Tetragonal SrCa2Ga from first principles

The starting structure is a calculated one from the Alexandria database (agm001137323).

Our DFT code relaxed the cell in r2SCAN, with our DFT code's soft PAW datasets, plane waves to 500 eV, Gaussian smearing of 0.1 eV. A copy was also relaxed with the hybrid HSE06 (our DFT code).

Computing times, on virtual CPUs of a shared AMD EPYC server
Method | k-points | One run
r2SCAN (our DFT code) | 10×10×4 | 41 s on 1 CPU
r2SCAN+rVV10 (VASP) | 10×10×4 | not given
OFR2 (VASP) | 10×10×4 | not given
HSE06 (our DFT code) | 8×8×3 | 46 s on 2 CPUs
HSE12s (our DFT code) | 8×8×3 | 57 s on 2 CPUs
One run is the wall time to compute the 4-atom cell from scratch, at fixed geometry with those k-points, plus any analysis of its bands, orbitals and charges, which differs between methods.

The plasma energy is the unscreened one, from the bands' slopes on the Fermi surface, which was sampled on a fine grid of its own, and not on the k-mesh. It is not the plasmon's energy, which is shifted by transitions between bands. Among metals that have been measured, Drude fits to optical data mostly come within 10% of such values for simple and noble metals. They are up to about 40% lower for transition metals and their compounds, and lower still for strongly correlated ones. The mean over directions is a root mean square. The resistivity is only the part that phonons cause in a perfect, ordered crystal, by the Boltzmann equation with harmonic phonons and no thermal expansion. In tests, half of 74 compounds measured 1.1 to 2 times r2SCAN's value, or 1.2 to 2.1 times PBEsol's, in part from their defects. A quarter measured more, carbides often several times as much, and a few about a third less than was computed. The mean over directions is the inverse of the mean conductivity, and is near a polycrystal's value. HSE06 tends to make a metal's bands too wide and its moments too large, so a GGA is often nearer to measurement.

The crystal is tetragonal (P4/mmm). Its primitive cell in POSCAR format:
SrCa2Ga
1.0
3.7837 0 0
0 3.7837 0
0 0 10.0425
Ca Ga Sr
2 1 1
Direct
0.5 0.5 0.3265
0.5 0.5 0.6735
0 0 0.5
0 0 0

Formation energy (eV/atom): r2SCAN gives −0.227, HSE06 gives −0.186
Volume per atom (Å³): r2SCAN gives 35.94, HSE06 gives 36.84
Resistivity from phonons at 300 K (mean over directions), in μΩ cm: r2SCAN gives 27.0
Drude plasma energy (mean over directions), in eV: r2SCAN gives 3.96

It has no band gap in r2SCAN. It has none in HSE06 or HSE12s either. Local-orbital LDA in the program SIESTA disagrees on the volume per atom, giving 31.97 Å³. LDA in the program VASP disagrees on the volume per atom, giving 32.36 Å³.

At 0 K, r2SCAN finds no imaginary vibration in a supercell of 128 atoms.